MgPbSnTe3 (P3m1)

MgPbSnTe3 was derived from MgPbSnS3 (P3m1; itself made from PbS by substitution) by replacing S by Te.

The geometry is from r2SCAN (VASP, 450 eV cutoff) under symmetry constraints. Single-point runs followed with G0W0@HSE06 (VASP). Values from PBEsol (VASP) follow a separate relaxation.

Computing times, on virtual CPUs of a shared AMD EPYC server
Method | k-points | One run
r2SCAN (VASP) | 7×7×3 | not given
r2SCAN (GPAW) | 7×7×3 | 2 min on 2 CPUs
PBEsol (VASP) | 7×7×3 | not given
rSCAN (GPAW) | 7×7×3 | 4.8 min on 2 CPUs
HSE06 (VASP) | 4×4×2 | not given
PBE0 (VASP) | 4×4×2 | not given
G0W0@HSE06 (VASP) | 4×4×1 | not given
evGW0@r2SCAN (VASP) | 4×4×1 | not given
One run is the wall time to compute the 6-atom cell from scratch, at fixed geometry with those k-points, plus any analysis of its bands, orbitals and charges, which differs between methods. Semilocal runs correct the energies, forces and stresses of PBE0 (VASP) for a coarse k-mesh, and a single run's time leaves them out.

The G0W0@HSE06 k-mesh misses a band edge, which was reached by a step of 0.52 eV along the r2SCAN bands. Spin-orbit coupling is left out of the properties listed below, though the crystal holds Pb and Te.

The crystal is trigonal (P3m1). Its primitive cell in JSON:
{"lattice_angstrom": [[4.4482, 0.0, 0.0], [-2.2241, 3.8523, 0.0], [0.0, 0.0, 10.9521]], "species": ["Mg", "Te", "Te", "Te", "Sn", "Pb"], "fractional": [[0.3333, 0.6667, 0.3324], [0.3333, 0.6667, 0.8395], [0.0, 0.0, 0.4754], [0.6667, 0.3333, 0.182], [0.0, 0.0, 0.009], [0.6667, 0.3333, 0.6617]]}

At 0 K, PBEsol finds no imaginary vibration at the zone centre.

Property | Method and value
Band gap (eV) | r2SCAN gives 0.30, G0W0@HSE06 gives 0.51, PBEsol gives 0.03
Formation energy (eV/atom) | r2SCAN gives −0.561, PBEsol gives −0.478
Volume per atom (Å³) | r2SCAN gives 31.28, PBEsol gives 30.22
Bulk modulus (GPa) | r2SCAN gives 45, PBEsol gives 47

In r2SCAN the gap is indirect; the valence edge is mainly Te p and Sn s. The self-consistent evGW0@r2SCAN in the program VASP gives a band gap of 0.42 eV. PBE0 typically makes a semiconductor's gap 0.5 eV too wide. The hybrid PBE0 in the program VASP disagrees on the band gap, giving 1.00 eV.